Relaxed structures: AlGe2TaO6

Hydrostatic pressure was applied to AlGe2TaO6. The atoms and the lattice relaxed at each pressure.

AlGe2TaO6 (Fm-3m), unstable to distortion according to a learned potential, relaxed in LDA (VASP):
{"group": "Fm-3m", "cell": {"a": 7.601}, "sites": [["Al", "4a", 0, 0, 0], ["Ge", "8c", 0.25, 0.25, 0.25], ["O", "24e", 0, 0, 0.2432], ["Ta", "4b", 0, 0, 0.5]]}

AlGe2TaO6 (Fm-3m), at 2 GPa, relaxed in LDA (VASP):
{"group": "Fm-3m", "cell": {"a": 7.577}, "sites": [["Al", "4a", 0, 0, 0], ["Ge", "8c", 0.25, 0.25, 0.25], ["O", "24e", 0, 0, 0.243], ["Ta", "4b", 0, 0, 0.5]]}

AlGe2TaO6 (Fm-3m), at 4 GPa, relaxed in LDA (VASP):
{"group": "Fm-3m", "cell": {"a": 7.555}, "sites": [["Al", "4a", 0, 0, 0], ["Ge", "8c", 0.25, 0.25, 0.25], ["O", "24e", 0, 0, 0.2428], ["Ta", "4b", 0, 0, 0.5]]}

AlGe2TaO6 (Fm-3m), at 8 GPa, relaxed in LDA (VASP):
{"group": "Fm-3m", "cell": {"a": 7.512}, "sites": [["Al", "4a", 0, 0, 0], ["Ge", "8c", 0.25, 0.25, 0.25], ["O", "24e", 0, 0, 0.2424], ["Ta", "4b", 0, 0, 0.5]]}
